Relaxed structures: KBr2

In KBr2, a fraction x of the Br atoms was replaced by I. Every composition used one cell of 6 atoms with 4 of these sites, and the atoms and the lattice relaxed.

KBr2 (C2/m), relaxed in PBEsol (VASP):
{"group": "C2/m", "cell": {"a": 8.776, "b": 4.902, "c": 11.975, "beta": 109.2}, "sites": [["Br", "2a", 0, 0, 0], ["Br", "2d", 0, 0.5, 0.5], ["Br", "4i", 0.0313, 0, 0.2181], ["K", "4i", 0.24, 0, 0.655]]}

K2IBr3 (C2/m), relaxed in r2SCAN (VASP):
{"group": "C2/m", "cell": {"a": 8.607, "b": 4.846, "c": 12.263, "beta": 107.0}, "sites": [["Br", "2c", 0, 0, 0.5], ["Br", "4i", 0.2207, 0, 0.2104], ["I", "2a", 0, 0, 0], ["K", "4i", 0.1064, 0.5, 0.3453]]}

K2IBr3 (C2/m), relaxed in WC (SIESTA):
{"group": "C2/m", "cell": {"a": 8.902, "b": 4.915, "c": 12.055, "beta": 110.15}, "sites": [["Br", "2c", 0, 0, 0.5], ["Br", "4i", 0.2165, 0, 0.2255], ["I", "2a", 0, 0, 0], ["K", "4i", 0.1009, 0.5, 0.3473]]}

KIBr (C2/m), relaxed in r2SCAN (VASP):
{"group": "C2/m", "cell": {"a": 9.072, "b": 5.044, "c": 12.261, "beta": 108.08}, "sites": [["Br", "4i", 0.2216, 0, 0.2092], ["I", "2a", 0, 0, 0], ["I", "2c", 0, 0, 0.5], ["K", "4i", 0.1004, 0.5, 0.3282]]}

KIBr (C2/m), relaxed in WC (SIESTA):
{"group": "C2/m", "cell": {"a": 9.366, "b": 5.116, "c": 12.088, "beta": 112.4}, "sites": [["Br", "4i", 0.2148, 0, 0.2307], ["I", "2a", 0, 0, 0], ["I", "2c", 0, 0, 0.5], ["K", "4i", 0.0907, 0.5, 0.331]]}

K2I3Br (C2/m), relaxed in r2SCAN (VASP):
{"group": "C2/m", "cell": {"a": 9.406, "b": 5.135, "c": 12.443, "beta": 106.73}, "sites": [["Br", "2a", 0, 0, 0], ["I", "2c", 0, 0, 0.5], ["I", "4i", 0.2304, 0, 0.1953], ["K", "4i", 0.1121, 0.5, 0.3378]]}

KI2 (C2/m), relaxed in PBEsol (VASP) (doubtful):
{"group": "C2/m", "cell": {"a": 9.395, "b": 5.162, "c": 13.302, "beta": 110.41}, "sites": [["I", "2a", 0, 0, 0], ["I", "2d", 0, 0.5, 0.5], ["I", "4i", 0.0161, 0, 0.2218], ["K", "4i", 0.2472, 0, 0.6504]]}

KI2 (C2/m), relaxed in r2SCAN (VASP):
{"group": "C2/m", "cell": {"a": 9.227, "b": 5.137, "c": 13.339, "beta": 107.22}, "sites": [["I", "2a", 0, 0, 0], ["I", "2c", 0, 0, 0.5], ["I", "4i", 0.2194, 0, 0.2094], ["K", "4i", 0.1067, 0.5, 0.3461]]}
